Relaxed structures: PdSn3

Biaxial strain was applied to PdSn3 in the (001) plane. Positive strain is tensile. The atoms and the rest of the lattice relaxed, so that the only stress is the imposed one.

PdSn3 (Pmmn), unstable to distortion according to a learned potential, relaxed in r2SCAN (VASP):
{"group": "Pmmn", "origin": 2, "cell": {"a": 3.524, "b": 6.014, "c": 8.835}, "sites": [["Pd", "2a", 0.25, 0.25, 0.8283], ["Sn", "2b", 0.25, 0.75, 0.9313], ["Sn", "4e", 0.25, 0.0039, 0.3478]]}

PdSn3 (Pmmn), unstable to distortion according to a learned potential, relaxed in PBEsol (VASP):
{"group": "Pmmn", "origin": 2, "cell": {"a": 3.439, "b": 6.039, "c": 8.785}, "sites": [["Pd", "2a", 0.25, 0.25, 0.8261], ["Sn", "2b", 0.25, 0.75, 0.9318], ["Sn", "4e", 0.25, 0.0063, 0.3481]]}

PdSn3 (Pmmn), -1% biaxial strain in the (001) plane, relaxed in r2SCAN (VASP):
{"group": "Pmmn", "origin": 2, "cell": {"a": 3.489, "b": 5.952, "c": 8.931}, "sites": [["Pd", "2a", 0.25, 0.25, 0.8286], ["Sn", "2b", 0.25, 0.75, 0.9315], ["Sn", "4e", 0.25, 0.004, 0.3488]]}

PdSn3 (Pmmn), -1% biaxial strain in the (001) plane, relaxed in PBEsol (VASP):
{"group": "Pmmn", "origin": 2, "cell": {"a": 3.404, "b": 5.98, "c": 8.903}, "sites": [["Pd", "2a", 0.25, 0.25, 0.8271], ["Sn", "2b", 0.25, 0.75, 0.9315], ["Sn", "4e", 0.25, 0.0058, 0.3488]]}

PdSn3 (Pmmn), -0.5% biaxial strain in the (001) plane, relaxed in r2SCAN (VASP):
{"group": "Pmmn", "origin": 2, "cell": {"a": 3.507, "b": 5.982, "c": 8.88}, "sites": [["Pd", "2a", 0.25, 0.25, 0.8285], ["Sn", "2b", 0.25, 0.75, 0.9313], ["Sn", "4e", 0.25, 0.004, 0.3483]]}

PdSn3 (Pmmn), -0.5% biaxial strain in the (001) plane, relaxed in PBEsol (VASP):
{"group": "Pmmn", "origin": 2, "cell": {"a": 3.422, "b": 6.01, "c": 8.842}, "sites": [["Pd", "2a", 0.25, 0.25, 0.8266], ["Sn", "2b", 0.25, 0.75, 0.9316], ["Sn", "4e", 0.25, 0.0061, 0.3485]]}

PdSn3 (Pmmn), +0.5% biaxial strain in the (001) plane, relaxed in r2SCAN (VASP):
{"group": "Pmmn", "origin": 2, "cell": {"a": 3.542, "b": 6.042, "c": 8.786}, "sites": [["Pd", "2a", 0.25, 0.25, 0.8282], ["Sn", "2b", 0.25, 0.75, 0.9312], ["Sn", "4e", 0.25, 0.0038, 0.3474]]}

PdSn3 (Pmmn), +0.5% biaxial strain in the (001) plane, relaxed in PBEsol (VASP):
{"group": "Pmmn", "origin": 2, "cell": {"a": 3.456, "b": 6.07, "c": 8.731}, "sites": [["Pd", "2a", 0.25, 0.25, 0.8256], ["Sn", "2b", 0.25, 0.75, 0.9321], ["Sn", "4e", 0.25, 0.0065, 0.3477]]}

PdSn3 (Pmmn), +1% biaxial strain in the (001) plane, relaxed in r2SCAN (VASP):
{"group": "Pmmn", "origin": 2, "cell": {"a": 3.56, "b": 6.073, "c": 8.732}, "sites": [["Pd", "2a", 0.25, 0.25, 0.8281], ["Sn", "2b", 0.25, 0.75, 0.931], ["Sn", "4e", 0.25, 0.0037, 0.347]]}

PdSn3 (Pmmn), +1% biaxial strain in the (001) plane, relaxed in PBEsol (VASP):
{"group": "Pmmn", "origin": 2, "cell": {"a": 3.473, "b": 6.1, "c": 8.675}, "sites": [["Pd", "2a", 0.25, 0.25, 0.8251], ["Sn", "2b", 0.25, 0.75, 0.9324], ["Sn", "4e", 0.25, 0.0067, 0.3472]]}

PdSn3 (Pmmn), +1% biaxial strain in the (001) plane, other dimensions held, relaxed in r2SCAN (VASP):
{"group": "Pmmn", "origin": 2, "cell": {"a": 3.56, "b": 6.073, "c": 8.835}, "sites": [["Pd", "2a", 0.25, 0.25, 0.8279], ["Sn", "2b", 0.25, 0.75, 0.9323], ["Sn", "4e", 0.25, 0.0035, 0.3466]]}

PdSn3 (Pmmn), +1% biaxial strain in the (001) plane, other dimensions held, relaxed in PBEsol (VASP):
{"group": "Pmmn", "origin": 2, "cell": {"a": 3.473, "b": 6.1, "c": 8.785}, "sites": [["Pd", "2a", 0.25, 0.25, 0.8253], ["Sn", "2b", 0.25, 0.75, 0.9332], ["Sn", "4e", 0.25, 0.0062, 0.3469]]}
